Computed properties of MgCdHg2S4 (I-42m)

The starting structure is a calculated one from the Alexandria database (agm004872507).

The geometry is from HSE06 (our DFT code, 420 eV cutoff) under symmetry constraints. Values from r2SCAN (our DFT code) and the machine-learned potential PET-OMAD-S follow a separate relaxation.

Computing times, on virtual CPUs of a shared AMD EPYC server
Method | k-points | One run
HSE06 (our DFT code) | 4×4×4 | 79 s on 2 CPUs
r2SCAN (our DFT code) | 6×6×6 | 64 s on 1 CPU
GLLB-SC (GPAW) | 6×6×6 | not given
TASK (VASP) | 6×6×6 | not given
HISS (our DFT code) | 3×3×3 | 81 s on 1 CPU
PET-OMAD-S | n/a | under 1 s on 1 CPU
One run is the wall time to compute the 8-atom cell from scratch, at fixed geometry with those k-points, plus any analysis of its bands, orbitals and charges, which differs between methods. Semilocal runs correct the energies, forces and stresses of HSE06 (our DFT code) and HISS (our DFT code) for a coarse k-mesh, and a single run's time leaves them out.

Spin-orbit coupling is left out of the properties listed below, though the crystal holds Hg. The formation energy's elemental references include the S8 molecule.

Band gap (eV): HSE06 gives 1.69, r2SCAN gives 1.13
Formation energy (eV/atom): HSE06 gives −0.710, r2SCAN gives −0.732, PET-OMAD-S gives −0.604
Volume per atom (Å³): HSE06 gives 24.96, r2SCAN gives 24.96, PET-OMAD-S gives 24.39
Bulk modulus (GPa): PET-OMAD-S gives 58
Harmonic-mean electron mass (m_e): r2SCAN gives 0.139
Harmonic-mean hole mass (m_e): r2SCAN gives 0.33

In HSE06 the gap is direct. All-electron LDA in the program FLEUR disagrees on the band gap, giving 0.53 eV. WC in the program Quantum ESPRESSO disagrees on the band gap, giving 0.62 eV.

At 0 K, HSE06 finds no imaginary vibration at the zone centre.

The crystal is tetragonal (I-42m). Its primitive cell in extended XYZ format, in Å:
8
Lattice="-2.9309 2.9309 5.8121 2.9309 -2.9309 5.8121 2.9309 2.9309 -5.8121" pbc="T T T"
Mg 0 0 0
S -1.505 1.505 7.214
S 1.505 1.505 4.41
S 1.505 -1.505 7.214
S 1.426 1.426 -1.402
Cd 0 0 5.812
Hg 2.931 0 2.906
Hg 0 2.931 2.906

Mg has 4 S at 2.46 Å; Cd has 4 S at 2.55 Å; Hg has 4 S at 2.56 Å.